Relaxed structures: LiInP2O7

In LiInP2O7, one Li atom in 6 was replaced by Na, Mg or Pb. All runs used one cell of 66 atoms, in which the atoms and the lattice relaxed.

LiInP2O7 (started in P21), relaxed in r2SCAN+D4:
66
Lattice="4.8838 8.4122 -0.0544 7.2517 -0.0001 -6.7362 -7.3989 -0.0005 -6.5717" pbc="T T T"
In 5.256 7.212 -11.811
O 2.165 1.627 -11.578
O 4.497 5.484 -10.868
O -0.637 0.385 -10.804
O 6.892 7.702 -10.591
P -2.091 0.589 -10.461
P 2.793 0.589 -10.516
O 2.009 7.702 -10.536
O 0.211 3.495 -9.452
O 5.095 3.495 -9.507
P -0.572 4.795 -9.473
P 4.311 4.795 -9.527
O 2.607 1.278 -9.175
O 2.857 4.592 -9.184
O -2.276 1.278 -9.121
O 4.939 5.833 -8.466
O 0.055 5.833 -8.411
In 6.732 3.006 -8.288
In -3.035 3.006 -8.178
In 1.848 3.006 -8.233
Li 6.73 8.392 -7.861
Li 1.846 8.392 -7.806
O 0.673 1.456 -7.259
O 5.557 1.456 -7.314
O -4.21 1.456 -7.204
P 10.227 5.689 -6.975
P 0.46 5.688 -6.865
P 5.343 5.688 -6.92
O 8.304 2.718 -6.794
O 6.121 4.39 -6.755
O 3.499 0.185 -6.662
O -1.463 2.718 -6.685
O 3.42 2.718 -6.739
O 1.237 4.39 -6.7
O 6.202 6.922 -6.68
O 11.086 6.923 -6.735
O -6.268 0.185 -6.552
O -1.385 0.185 -6.607
O -3.647 4.39 -6.645
O 1.319 6.922 -6.625
P 4.277 1.483 -6.498
P -5.49 1.483 -6.388
P -0.606 1.483 -6.443
O 8.948 5.663 -6.157
O 4.064 5.663 -6.102
O -0.819 5.663 -6.047
Li 2.891 4.186 -5.556
Li 7.775 4.187 -5.611
Li -1.993 4.186 -5.501
In 7.771 7.212 -5.184
In 2.888 7.212 -5.129
O 4.681 1.628 -4.951
O -0.203 1.628 -4.896
O 1.878 0.385 -4.178
O 2.128 5.484 -4.187
O 7.012 5.484 -4.242
O -3.005 0.385 -4.123
O 4.524 7.702 -3.91
P 0.425 0.589 -3.835
O 2.727 3.496 -2.826
P 1.943 4.795 -2.846
O 5.373 4.592 -2.557
O 0.239 1.278 -2.494
O 0.489 4.592 -2.503
O 2.571 5.833 -1.785
Li 4.362 8.393 -1.18
